Relaxed structures: TiSi

In TiSi, every Ti atom was replaced by Zr, Pd or Hf. Each began in the structure of TiSi, and the atoms and the lattice relaxed within its symmetry.

PdSi (Pmmn), relaxed in PBEsol (VASP):
{"group": "Pmmn", "origin": 2, "cell": {"a": 2.903, "b": 4.52, "c": 4.242}, "sites": [["Pd", "2a", 0.25, 0.25, 0.364], ["Si", "2b", 0.25, 0.75, 0.1157]]}

HfSi (Pnma), held on the lattice of TiSi, relaxed in PBEsol (VASP):
{"group": "Pnma", "cell": {"a": 6.452, "b": 3.623, "c": 4.964}, "sites": [["Hf", "4c", 0.1743, 0.25, 0.1263], ["Si", "4c", 0.0428, 0.25, 0.6387]]}
